Relaxed structures: Nb3Sn

In Nb3Sn, every Nb atom was replaced by V, Mo or Ta. Each began in the structure of Nb3Sn, and the atoms and the lattice relaxed within its symmetry.

Mo3Sn (Pm-3n), held on the lattice of Nb3Sn, relaxed in r2SCAN (VASP):
{"group": "Pm-3n", "cell": {"a": 5.304}, "sites": [["Mo", "6c", 0, 0.5, 0.25], ["Sn", "2a", 0, 0, 0]]}

Mo3Sn (Pm-3n), held on the lattice of Nb3Sn, relaxed in PBEsol (VASP):
{"group": "Pm-3n", "cell": {"a": 5.257}, "sites": [["Mo", "6c", 0, 0.5, 0.25], ["Sn", "2a", 0, 0, 0]]}
